Relaxed structures: BaSrTi2O6

In BaSrTi2O6, every Sr atom was replaced by Ca, Sn or Pb. Each began in the structure of BaSrTi2O6, and the atoms and the lattice relaxed within its symmetry.

BaSnTi2O6 (P4/mmm), unstable to distortion according to a learned potential, relaxed in PBE (SIESTA):
{"group": "P4/mmm", "cell": {"a": 3.994, "c": 7.966}, "sites": [["Ba", "1b", 0, 0, 0.5], ["O", "1c", 0.5, 0.5, 0], ["O", "1d", 0.5, 0.5, 0.5], ["O", "4i", 0, 0.5, 0.2446], ["Sn", "1a", 0, 0, 0], ["Ti", "2h", 0.5, 0.5, 0.2454]]}

BaPbTi2O6 (P4/mmm), unstable to distortion according to a learned potential, relaxed in r2SCAN (VASP):
{"group": "P4/mmm", "cell": {"a": 3.965, "c": 7.918}, "sites": [["Ba", "1b", 0, 0, 0.5], ["O", "1c", 0.5, 0.5, 0], ["O", "1d", 0.5, 0.5, 0.5], ["O", "4i", 0, 0.5, 0.2448], ["Pb", "1a", 0, 0, 0], ["Ti", "2h", 0.5, 0.5, 0.2458]]}
